Relaxed structures: LiO

A uniaxial stress strained LiO along [010]. Positive strain is tensile. The atoms and the rest of the lattice relaxed, so that the only stress is the imposed one.

LiO (C2/m), relaxed in GAM (VASP):
{"group": "C2/m", "cell": {"a": 5.776, "b": 3.538, "c": 3.967, "beta": 112.79}, "sites": [["Li", "4i", 0.2199, 0, 0.253], ["O", "4i", 0.111, 0, 0.68]]}

LiO (C2/m), relaxed in LDA (GPAW):
{"group": "C2/m", "cell": {"a": 5.602, "b": 3.464, "c": 3.856, "beta": 113.04}, "sites": [["Li", "4i", 0.218, 0, 0.248], ["O", "4i", 0.1138, 0, 0.6826]]}

LiO (C2/m), relaxed in SCAN (VASP):
{"group": "C2/m", "cell": {"a": 5.626, "b": 3.469, "c": 3.875, "beta": 112.51}, "sites": [["Li", "4i", 0.2165, 0, 0.2501], ["O", "4i", 0.1146, 0, 0.6856]]}

LiO (C2/m), -1.2% uniaxial strain along [010], relaxed in r2SCAN (VASP):
{"group": "C2/m", "cell": {"a": 5.645, "b": 3.435, "c": 3.874, "beta": 112.27}, "sites": [["Li", "4i", 0.217, 0, 0.2494], ["O", "4i", 0.1131, 0, 0.6849]]}

LiO (C2/m), -1.2% uniaxial strain along [010], relaxed in PBEsol (VASP):
{"group": "C2/m", "cell": {"a": 5.677, "b": 3.451, "c": 3.894, "beta": 112.83}, "sites": [["Li", "4i", 0.2159, 0, 0.2496], ["O", "4i", 0.1134, 0, 0.6835]]}

LiO (C2/m), -1.2% uniaxial strain along [010], relaxed in GAM (VASP):
{"group": "C2/m", "cell": {"a": 5.802, "b": 3.495, "c": 3.976, "beta": 112.78}, "sites": [["Li", "4i", 0.2184, 0, 0.2524], ["O", "4i", 0.11, 0, 0.6799]]}

LiO (C2/m), -1.2% uniaxial strain along [010], relaxed in LDA (GPAW):
{"group": "C2/m", "cell": {"a": 5.642, "b": 3.422, "c": 3.86, "beta": 113.03}, "sites": [["Li", "4i", 0.216, 0, 0.2472], ["O", "4i", 0.1127, 0, 0.6825]]}

LiO (C2/m), -1.2% uniaxial strain along [010], relaxed in SCAN (VASP):
{"group": "C2/m", "cell": {"a": 5.662, "b": 3.429, "c": 3.879, "beta": 112.48}, "sites": [["Li", "4i", 0.2147, 0, 0.2493], ["O", "4i", 0.1135, 0, 0.6855]]}

LiO (C2/m), -2.4% uniaxial strain along [010], relaxed in r2SCAN (VASP):
{"group": "C2/m", "cell": {"a": 5.68, "b": 3.393, "c": 3.877, "beta": 112.24}, "sites": [["Li", "4i", 0.2151, 0, 0.2484], ["O", "4i", 0.112, 0, 0.6848]]}

LiO (C2/m), -2.4% uniaxial strain along [010], relaxed in PBEsol (VASP):
{"group": "C2/m", "cell": {"a": 5.712, "b": 3.409, "c": 3.898, "beta": 112.81}, "sites": [["Li", "4i", 0.214, 0, 0.2488], ["O", "4i", 0.1123, 0, 0.6833]]}

LiO (C2/m), -2.4% uniaxial strain along [010], relaxed in GAM (VASP):
{"group": "C2/m", "cell": {"a": 5.831, "b": 3.453, "c": 3.983, "beta": 112.77}, "sites": [["Li", "4i", 0.2168, 0, 0.2516], ["O", "4i", 0.109, 0, 0.6798]]}

LiO (C2/m), -2.4% uniaxial strain along [010], relaxed in LDA (GPAW):
{"group": "C2/m", "cell": {"a": 5.681, "b": 3.38, "c": 3.864, "beta": 112.99}, "sites": [["Li", "4i", 0.2139, 0, 0.2464], ["O", "4i", 0.1116, 0, 0.6823]]}

LiO (C2/m), -2.4% uniaxial strain along [010], relaxed in SCAN (VASP):
{"group": "C2/m", "cell": {"a": 5.698, "b": 3.388, "c": 3.883, "beta": 112.44}, "sites": [["Li", "4i", 0.2128, 0, 0.2483], ["O", "4i", 0.1125, 0, 0.6853]]}

LiO (C2/m), -3.6% uniaxial strain along [010], relaxed in r2SCAN (VASP):
{"group": "C2/m", "cell": {"a": 5.722, "b": 3.352, "c": 3.887, "beta": 112.4}, "sites": [["Li", "4i", 0.2122, 0, 0.2486], ["O", "4i", 0.1113, 0, 0.6848]]}

LiO (C2/m), -3.6% uniaxial strain along [010], relaxed in PBEsol (VASP):
{"group": "C2/m", "cell": {"a": 5.749, "b": 3.367, "c": 3.903, "beta": 112.77}, "sites": [["Li", "4i", 0.212, 0, 0.2478], ["O", "4i", 0.1113, 0, 0.6832]]}

LiO (C2/m), -3.6% uniaxial strain along [010], relaxed in GAM (VASP):
{"group": "C2/m", "cell": {"a": 5.857, "b": 3.41, "c": 3.992, "beta": 112.73}, "sites": [["Li", "4i", 0.2151, 0, 0.251], ["O", "4i", 0.108, 0, 0.6797]]}

LiO (C2/m), -3.6% uniaxial strain along [010], relaxed in LDA (GPAW):
{"group": "C2/m", "cell": {"a": 5.721, "b": 3.339, "c": 3.868, "beta": 112.97}, "sites": [["Li", "4i", 0.2118, 0, 0.2453], ["O", "4i", 0.1105, 0, 0.6822]]}

LiO (C2/m), -3.6% uniaxial strain along [010], relaxed in SCAN (VASP):
{"group": "C2/m", "cell": {"a": 5.734, "b": 3.346, "c": 3.887, "beta": 112.4}, "sites": [["Li", "4i", 0.2109, 0, 0.2474], ["O", "4i", 0.1114, 0, 0.6852]]}

LiO (C2/m), -3.6% uniaxial strain along [010], other dimensions held, relaxed in r2SCAN (VASP):
{"group": "C2/m", "cell": {"a": 5.615, "b": 3.352, "c": 3.87, "beta": 112.33}, "sites": [["Li", "4i", 0.2149, 0, 0.2481], ["O", "4i", 0.1121, 0, 0.6861]]}

LiO (C2/m), -3.6% uniaxial strain along [010], other dimensions held, relaxed in PBEsol (VASP):
{"group": "C2/m", "cell": {"a": 5.642, "b": 3.367, "c": 3.889, "beta": 112.85}, "sites": [["Li", "4i", 0.2133, 0, 0.2478], ["O", "4i", 0.1126, 0, 0.6845]]}

LiO (C2/m), -3.6% uniaxial strain along [010], other dimensions held, relaxed in GAM (VASP):
{"group": "C2/m", "cell": {"a": 5.776, "b": 3.41, "c": 3.967, "beta": 112.78}, "sites": [["Li", "4i", 0.216, 0, 0.2505], ["O", "4i", 0.109, 0, 0.681]]}

LiO (C2/m), -3.6% uniaxial strain along [010], other dimensions held, relaxed in LDA (GPAW):
{"group": "C2/m", "cell": {"a": 5.603, "b": 3.339, "c": 3.856, "beta": 113.04}, "sites": [["Li", "4i", 0.2132, 0, 0.2452], ["O", "4i", 0.1119, 0, 0.6835]]}

LiO (C2/m), -3.6% uniaxial strain along [010], other dimensions held, relaxed in SCAN (VASP):
{"group": "C2/m", "cell": {"a": 5.624, "b": 3.346, "c": 3.875, "beta": 112.51}, "sites": [["Li", "4i", 0.2123, 0, 0.2474], ["O", "4i", 0.1128, 0, 0.6865]]}
